Computed properties of Y3ThN4 (Pm-3m)

Y3ThN4 was derived from ThSe (Fm-3m) by replacing Se by N, then replacing 75% of the Th by Y in an ordered pattern.

Our DFT code relaxed the cell in r2SCAN, with our DFT code's soft PAW datasets, plane waves to 500 eV, Gaussian smearing of 0.1 eV. A copy was also relaxed with PBEsol (our DFT code), the machine-learned potential PET-MAD-S 1.6 and LDA (VASP).

Computing times, on virtual CPUs of a shared Intel Xeon (Granite Rapids) server
Method | k-points | One run
r2SCAN (our DFT code) | 7×7×7 | 32 s on 1 CPU
r2SCAN (VASP) | 7×7×7 | not given
PBEsol (our DFT code) | 7×7×7 | 20 s on 1 CPU
LDA (VASP) | 7×7×7 | not given
PET-MAD-S 1.6 | n/a | under 1 s on 1 CPU
One run is the wall time to compute the 8-atom cell from scratch, at fixed geometry with those k-points, plus any analysis of its bands, orbitals and charges, which differs between methods.

The density of states is a broadened average over interpolated bands, and can be 20% or more from the value at the Fermi level itself.

The crystal is cubic (Pm-3m). Its primitive cell in extended XYZ format, in Å:
8
Lattice="0 0 4.9771 0 -4.9771 0 4.9771 0 0" pbc="T T T"
N 0 0 0
N 2.489 -2.489 0
N 2.489 0 2.489
N 0 -2.489 2.489
Y 2.489 -2.489 2.489
Y 0 0 2.489
Y 0 -2.489 0
Th 2.489 0 0

At 0 K, r2SCAN finds no imaginary vibration at the zone centre. Its r2SCAN energy of mixing from ThN and YN in the Fm-3m structure is +4 meV/atom.

Property | r2SCAN | PBEsol | PET-MAD-S 1.6 | LDA
Formation energy (eV/atom) | −1.914 | −1.805 | −1.935 | −2.049
Volume per atom (Å³) | 15.41 | 15.06 | 15.41 | 14.80
Bulk modulus (GPa) | n/a | 178 | 146 | n/a
Density of states within 0.4 eV of E_F (states/eV per atom) | 0.17 | 0.18 | n/a | 0.18
Shear modulus (GPa) | n/a | 113 | 106 | n/a
Debye temperature from elasticity (K) | n/a | 513 | 497 | n/a

It has no band gap in r2SCAN, and the states at the Fermi level are mainly Y d and Th d.